Relaxed structures: TiWRu2

In TiWRu2, every Ru atom was replaced by Co, Ni, Cu or Ir. Each began in the structure of TiWRu2, and the atoms and the lattice relaxed within its symmetry.

TiWRu2 (P4/mmm), unstable to distortion according to a learned potential, relaxed in PBEsol (VASP):
{"group": "P4/mmm", "cell": {"a": 2.949, "c": 6.583}, "sites": [["Ru", "2g", 0, 0, 0.2672], ["Ti", "1d", 0.5, 0.5, 0.5], ["W", "1c", 0.5, 0.5, 0]]}

TiWRu2 (P4/mmm), unstable to distortion according to a learned potential, relaxed in SCAN (VASP):
{"group": "P4/mmm", "cell": {"a": 2.954, "c": 6.583}, "sites": [["Ru", "2g", 0, 0, 0.2654], ["Ti", "1d", 0.5, 0.5, 0.5], ["W", "1c", 0.5, 0.5, 0]]}

TiWIr2 (P4/mmm), relaxed in SCAN (VASP):
{"group": "P4/mmm", "cell": {"a": 2.788, "c": 7.464}, "sites": [["Ir", "2g", 0, 0, 0.2504], ["Ti", "1d", 0.5, 0.5, 0.5], ["W", "1c", 0.5, 0.5, 0]]}

TiWCo2 (P4/mmm), held on the lattice of TiWRu2, spin-polarized, relaxed in PBEsol (VASP):
{"group": "P4/mmm", "cell": {"a": 2.949, "c": 6.583}, "sites": [["Co", "2g", 0, 0, 0.2712], ["Ti", "1d", 0.5, 0.5, 0.5], ["W", "1c", 0.5, 0.5, 0]]}
